Relaxed structures: Ga7P6Sb

In Ga7P6Sb, every P atom was replaced by N or As. Each began in the structure of Ga7P6Sb, and the atoms and the lattice relaxed within its symmetry.

Ga7N6Sb (R3m), unstable to distortion according to a learned potential, relaxed in PBEsol (VASP):
{"group": "R3m", "cell": {"a": 3.169, "c": 64.556}, "sites": [["Ga", "3a", 0, 0, 0.0234], ["Ga", "3a", 0, 0, 0.1447], ["Ga", "3a", 0, 0, 0.266], ["Ga", "3a", 0, 0, 0.4378], ["Ga", "3a", 0, 0, 0.5586], ["Ga", "3a", 0, 0, 0.7309], ["Ga", "3a", 0, 0, 0.8517], ["N", "3a", 0, 0, 0.0543], ["N", "3a", 0, 0, 0.1749], ["N", "3a", 0, 0, 0.468], ["N", "3a", 0, 0, 0.5888], ["N", "3a", 0, 0, 0.7611], ["N", "3a", 0, 0, 0.8819], ["Sb", "3a", 0, 0, 0.308]]}
